Relaxed structures: Sc4CNSe2

In Sc4CNSe2, a fraction x of the Se atoms was replaced by S. Every composition used one cell of 16 atoms with 4 of these sites, and the atoms and the lattice relaxed.

Sc4CNSe2 (P2/m), relaxed in r2SCAN (VASP):
{"group": "P2/m", "cell": {"a": 6.014, "b": 3.477, "c": 6.409, "beta": 108.23}, "sites": [["C", "1a", 0, 0, 0], ["N", "1e", 0.5, 0.5, 0], ["Sc", "2m", 0.2666, 0, 0.8048], ["Sc", "2n", 0.2318, 0.5, 0.1978], ["Se", "1f", 0, 0.5, 0.5], ["Se", "1g", 0.5, 0, 0.5]]}

Sc4CNSe2 (P2/m), relaxed in PBEsol (Quantum ESPRESSO):
{"group": "P2/m", "cell": {"a": 5.932, "b": 3.429, "c": 6.348, "beta": 108.16}, "sites": [["C", "1a", 0, 0, 0], ["N", "1e", 0.5, 0.5, 0], ["Sc", "2m", 0.2673, 0, 0.8049], ["Sc", "2n", 0.2323, 0.5, 0.1979], ["Se", "1f", 0, 0.5, 0.5], ["Se", "1g", 0.5, 0, 0.5]]}

Sc8C2N2Se3S (C2/m), relaxed in PBEsol (Quantum ESPRESSO):
{"group": "C2/m", "cell": {"a": 11.825, "b": 6.833, "c": 7.158, "beta": 123.43}, "sites": [["C", "4e", 0.25, 0.25, 0], ["N", "2a", 0, 0, 0], ["N", "2b", 0, 0.5, 0], ["S", "2d", 0, 0.5, 0.5], ["Sc", "4i", 0.2329, 0.5, 0.1984], ["Sc", "4i", 0.2357, 0, 0.2014], ["Sc", "8j", 0.0185, 0.2524, 0.8015], ["Se", "2c", 0, 0, 0.5], ["Se", "4f", 0.25, 0.25, 0.5]]}

Sc4CNSeS (P2/m), relaxed in r2SCAN (VASP):
{"group": "P2/m", "cell": {"a": 5.97, "b": 3.449, "c": 6.298, "beta": 108.38}, "sites": [["C", "1a", 0, 0, 0], ["N", "1e", 0.5, 0.5, 0], ["S", "1f", 0, 0.5, 0.5], ["Sc", "2m", 0.2613, 0, 0.7983], ["Sc", "2n", 0.2299, 0.5, 0.2015], ["Se", "1g", 0.5, 0, 0.5]]}

Sc4CNSeS (P2/m), relaxed in PBEsol (Quantum ESPRESSO):
{"group": "P2/m", "cell": {"a": 5.892, "b": 3.404, "c": 6.231, "beta": 108.35}, "sites": [["C", "1a", 0, 0, 0], ["N", "1e", 0.5, 0.5, 0], ["S", "1f", 0, 0.5, 0.5], ["Sc", "2m", 0.2616, 0, 0.798], ["Sc", "2n", 0.2303, 0.5, 0.2019], ["Se", "1g", 0.5, 0, 0.5]]}

Sc8C2N2SeS3 (C2/m), relaxed in PBEsol (Quantum ESPRESSO):
{"group": "C2/m", "cell": {"a": 11.734, "b": 6.78, "c": 7.04, "beta": 123.76}, "sites": [["C", "2a", 0, 0, 0], ["C", "2b", 0, 0.5, 0], ["N", "4e", 0.25, 0.25, 0], ["S", "2c", 0, 0, 0.5], ["S", "4f", 0.25, 0.25, 0.5], ["Sc", "4i", 0.2321, 0, 0.2027], ["Sc", "4i", 0.2346, 0.5, 0.2055], ["Sc", "8j", 0.0138, 0.2473, 0.7946], ["Se", "2d", 0, 0.5, 0.5]]}

Sc4CNS2 (P2/m), relaxed in r2SCAN (VASP):
{"group": "P2/m", "cell": {"a": 5.915, "b": 3.419, "c": 6.185, "beta": 108.59}, "sites": [["C", "1a", 0, 0, 0], ["N", "1e", 0.5, 0.5, 0], ["S", "1f", 0, 0.5, 0.5], ["S", "1g", 0.5, 0, 0.5], ["Sc", "2m", 0.2633, 0, 0.7945], ["Sc", "2n", 0.2354, 0.5, 0.2081]]}
